Relaxed structures: LaYbS3

In LaYbS3, one La atom in 6 was replaced by Ca, Sr or Ba. All runs used one cell of 30 atoms, in which the atoms and the lattice relaxed.

LaYbS3 (Cmcm), relaxed in r2SCAN:
{"group": "Cmcm", "cell": {"a": 3.963, "b": 12.73, "c": 9.524}, "sites": [["La", "4c", 0, 0.2535, 0.25], ["S", "4c", 0, 0.0861, 0.75], ["S", "8f", 0, 0.3585, 0.5627], ["Yb", "4a", 0, 0, 0]]}

LaYbS3 (Cmcm), relaxed in PBEsol:
{"group": "Cmcm", "cell": {"a": 3.913, "b": 12.528, "c": 9.404}, "sites": [["La", "4c", 0, 0.2533, 0.25], ["S", "4c", 0, 0.0856, 0.75], ["S", "8f", 0, 0.357, 0.5621], ["Yb", "4a", 0, 0, 0]]}

LaYbS3 (Cmcm), relaxed in r2SCAN+D3(BJ)-ATM:
{"group": "Cmcm", "cell": {"a": 3.948, "b": 12.652, "c": 9.499}, "sites": [["La", "4c", 0, 0.2534, 0.25], ["S", "4c", 0, 0.0853, 0.75], ["S", "8f", 0, 0.3581, 0.5626], ["Yb", "4a", 0, 0, 0]]}

Ca substituting for La in LaYbS3 (Cmcm), 1 in 6, relaxed in r2SCAN:
{"group": "Amm2", "cell": {"a": 9.317, "b": 11.942, "c": 13.047}, "sites": [["Ca", "2b", 0.5, 0, 0.1005], ["La", "2a", 0, 0, 0.5843], ["La", "4d", 0, 0.1758, 0.0983], ["La", "4e", 0.5, 0.1718, 0.5744], ["S", "2a", 0, 0, 0.2444], ["S", "2b", 0.5, 0, 0.4226], ["S", "4c", 0.1135, 0, 0.9558], ["S", "4c", 0.3184, 0, 0.6942], ["S", "4d", 0, 0.1586, 0.7461], ["S", "4e", 0.5, 0.1475, 0.9323], ["S", "8f", 0.1888, 0.1666, 0.474], ["S", "8f", 0.3082, 0.1647, 0.1913], ["Yb", "4c", 0.2499, 0, 0.3333], ["Yb", "8f", 0.2564, 0.1726, 0.8295]]}

Ca substituting for La in LaYbS3 (Cmcm), 1 in 6, relaxed in PBEsol:
{"group": "Amm2", "cell": {"a": 9.182, "b": 11.78, "c": 12.872}, "sites": [["Ca", "2b", 0.5, 0, 0.1027], ["La", "2a", 0, 0, 0.5842], ["La", "4d", 0, 0.1758, 0.0971], ["La", "4e", 0.5, 0.1719, 0.5748], ["S", "2a", 0, 0, 0.2433], ["S", "2b", 0.5, 0, 0.4227], ["S", "4c", 0.1155, 0, 0.9552], ["S", "4c", 0.3189, 0, 0.6922], ["S", "4d", 0, 0.1576, 0.7466], ["S", "4e", 0.5, 0.1449, 0.9334], ["S", "8f", 0.1893, 0.1666, 0.475], ["S", "8f", 0.3076, 0.165, 0.1905], ["Yb", "4c", 0.2495, 0, 0.3333], ["Yb", "8f", 0.2569, 0.1719, 0.8299]]}

Sr substituting for La in LaYbS3 (Cmcm), 1 in 6, relaxed in r2SCAN:
{"group": "Amm2", "cell": {"a": 9.594, "b": 11.891, "c": 12.65}, "sites": [["La", "2a", 0, 0, 0.5852], ["La", "4d", 0, 0.1671, 0.0892], ["La", "4e", 0.5, 0.1691, 0.5808], ["S", "2a", 0, 0, 0.2512], ["S", "2b", 0.5, 0, 0.4204], ["S", "4c", 0.1793, 0, 0.9735], ["S", "4c", 0.3124, 0, 0.691], ["S", "4d", 0, 0.1641, 0.749], ["S", "4e", 0.5, 0.1712, 0.9138], ["S", "8f", 0.1869, 0.1664, 0.4752], ["S", "8f", 0.3068, 0.1693, 0.1923], ["Sr", "2b", 0.5, 0, 0.0791], ["Yb", "4c", 0.252, 0, 0.3321], ["Yb", "8f", 0.2496, 0.1661, 0.8339]]}

Sr substituting for La in LaYbS3 (Cmcm), 1 in 6, relaxed in PBEsol:
{"group": "Amm2", "cell": {"a": 9.491, "b": 11.739, "c": 12.416}, "sites": [["La", "2a", 0, 0, 0.5846], ["La", "4d", 0, 0.1672, 0.0892], ["La", "4e", 0.5, 0.169, 0.5815], ["S", "2a", 0, 0, 0.2529], ["S", "2b", 0.5, 0, 0.4203], ["S", "4c", 0.1789, 0, 0.9748], ["S", "4c", 0.3117, 0, 0.6894], ["S", "4d", 0, 0.1636, 0.7501], ["S", "4e", 0.5, 0.1718, 0.9123], ["S", "8f", 0.1877, 0.1663, 0.4768], ["S", "8f", 0.3054, 0.1692, 0.1904], ["Sr", "2b", 0.5, 0, 0.0784], ["Yb", "4c", 0.2523, 0, 0.3321], ["Yb", "8f", 0.2493, 0.1661, 0.834]]}

Ba substituting for La in LaYbS3 (Cmcm), 1 in 6, relaxed in r2SCAN:
{"group": "Amm2", "cell": {"a": 9.646, "b": 11.959, "c": 12.639}, "sites": [["Ba", "2b", 0.5, 0, 0.0769], ["La", "2a", 0, 0, 0.5842], ["La", "4d", 0, 0.1676, 0.0905], ["La", "4e", 0.5, 0.1674, 0.5822], ["S", "2a", 0, 0, 0.2519], ["S", "2b", 0.5, 0, 0.4204], ["S", "4c", 0.1795, 0, 0.9737], ["S", "4c", 0.3131, 0, 0.6915], ["S", "4d", 0, 0.1623, 0.749], ["S", "4e", 0.5, 0.1812, 0.9071], ["S", "8f", 0.1857, 0.1662, 0.4754], ["S", "8f", 0.3018, 0.1721, 0.1934], ["Yb", "4c", 0.2512, 0, 0.333], ["Yb", "8f", 0.2477, 0.1657, 0.8344]]}

Ba substituting for La in LaYbS3 (Cmcm), 1 in 6, relaxed in PBEsol:
{"group": "Amm2", "cell": {"a": 9.554, "b": 11.803, "c": 12.375}, "sites": [["Ba", "2b", 0.5, 0, 0.0752], ["La", "2a", 0, 0, 0.5835], ["La", "4d", 0, 0.1675, 0.0905], ["La", "4e", 0.5, 0.1675, 0.5833], ["S", "2a", 0, 0, 0.2544], ["S", "2b", 0.5, 0, 0.4202], ["S", "4c", 0.1792, 0, 0.9754], ["S", "4c", 0.3121, 0, 0.69], ["S", "4d", 0, 0.1619, 0.7502], ["S", "4e", 0.5, 0.1826, 0.9044], ["S", "8f", 0.1867, 0.1662, 0.4774], ["S", "8f", 0.3007, 0.1718, 0.1912], ["Yb", "4c", 0.2519, 0, 0.3329], ["Yb", "8f", 0.2472, 0.1657, 0.8347]]}

Ba substituting for La in LaYbS3 (Cmcm), 1 in 6, relaxed in r2SCAN+D3(BJ)-ATM:
{"group": "Amm2", "cell": {"a": 9.627, "b": 11.912, "c": 12.541}, "sites": [["Ba", "2b", 0.5, 0, 0.0767], ["La", "2a", 0, 0, 0.584], ["La", "4d", 0, 0.1676, 0.0904], ["La", "4e", 0.5, 0.1675, 0.5825], ["S", "2a", 0, 0, 0.2532], ["S", "2b", 0.5, 0, 0.4195], ["S", "4c", 0.18, 0, 0.9743], ["S", "4c", 0.3128, 0, 0.6911], ["S", "4d", 0, 0.1623, 0.75], ["S", "4e", 0.5, 0.1812, 0.9058], ["S", "8f", 0.186, 0.1662, 0.4758], ["S", "8f", 0.3016, 0.172, 0.1929], ["Yb", "4c", 0.2514, 0, 0.3329], ["Yb", "8f", 0.2476, 0.1656, 0.8345]]}
